Magnetic moments of Tm6Hf3V4Pt (P63/mmc)

The starting structure is that of Hf9Mo4Ni (P63/mmc), with the Hf on one of its sites replaced by Tm, Mo replaced by V, and Ni replaced by Pt.

Method
VASP relaxed the atoms and the lattice in PBE, with PBE PAW potentials (V_pv, Tm_3, Hf_pv, Pt), a 520 eV cutoff, Gaussian smearing of 0.1 eV and 4×4×3 k-points along the computed cell's own vectors. The spins are collinear and spin–orbit coupling is left out, so no moment has an orbital part. An atom's moment is the part within a sphere round it, so the atoms' moments needn't add up to the cell's. In a test, such moments on V to Ni lay typically 0.2 to 0.4 μB from measured ordered moments.

Computing times, on virtual CPUs of a shared server
Method | k-points | Work | Runs | Total CPU time
PBE (VASP) | 4×4×3 | 1 cell of 28 atoms, relaxed | 12 | 80 h
A total includes any relaxation, mostly from another method's geometry, and further runs for band edges, spin states, other properties or references, whose cells and meshes can differ.

A machine-learned potential finds that the relaxed structure, once disturbed, distorts and gains about 13 meV per atom or more. The 4f electrons of Tm are frozen in the core, as in Tm³⁺, so no computed moment includes theirs. By Hund's rules the free ion has 7 μB, from spin and orbit together, and a crystal's field can lower that. The PBE formation energy is against the pure elements, each relaxed by the same method, and has no fitted corrections. In a test on known compounds, such values lay typically 0.05 eV per atom from measured enthalpies, and over 0.18 in one case of ten.

Structure
The crystal is hexagonal (P63/mmc). Its 28-atom cell in extended XYZ format, in Å:
28
Lattice="8.96 0 0 -4.48 7.7596 0 0 0 9.1094" pbc="T T T"
V 7.617 0.776 2.277
V 4.48 6.208 2.277
V 1.343 0.776 2.277
V -3.137 6.984 6.832
V 0 1.551 6.832
V 3.137 6.984 6.832
V 0 0 4.555
V 0 0 0
Tm -1.773 6.197 4.106
Tm 0 3.126 4.106
Tm 1.773 6.197 4.106
Tm 6.253 1.563 5.004
Tm 4.48 4.634 5.004
Tm 2.707 1.563 5.004
Tm 6.253 1.563 8.66
Tm 4.48 4.634 8.66
Tm 2.707 1.563 8.66
Tm -1.773 6.197 0.449
Tm 0 3.126 0.449
Tm 1.773 6.197 0.449
Hf 2.907 3.495 2.277
Hf 4.48 0.77 2.277
Hf 6.053 3.495 2.277
Hf 1.573 4.265 6.832
Hf 0 6.99 6.832
Hf -1.573 4.265 6.832
Pt 0 5.173 2.277
Pt 4.48 2.587 6.832

Spin moments in μB, without the 4f electrons of Tm, in the same order of atoms:
PBE: 1.43 1.43 1.43 1.43 1.43 1.43 −1.85 −1.85 0.07 0.07 0.07 0.07 0.07 0.07 0.07 0.07 0.07 0.07 0.07 0.07 −0.02 −0.02 −0.02 −0.02 −0.02 −0.02 0.02 0.02

Results
Property | Method and value
Net spin moment of the 28-atom cell, without the 4f electrons of Tm | PBE gives 6.79 μB
Formation energy | PBE gives 0.025 eV/atom
Volume | PBE gives 22.62 Å³ per atom

In PBE the state given has antiparallel spins that don't cancel, and no gap or one of under 0.1 eV. Its spins started with sizes of 2.5 μB on V. The crystal was first relaxed from a start with parallel spins, and two other patterns of signs were then tried at that geometry. Both ended with much the same moments as the first. An order that wasn't tried may lie lower. The relaxation kept the symmetry of the atoms and their starting spins. Any distortions of under 0.02 Å were then averaged out.

As the formation energy is positive, the crystal is unstable against its elements in this method.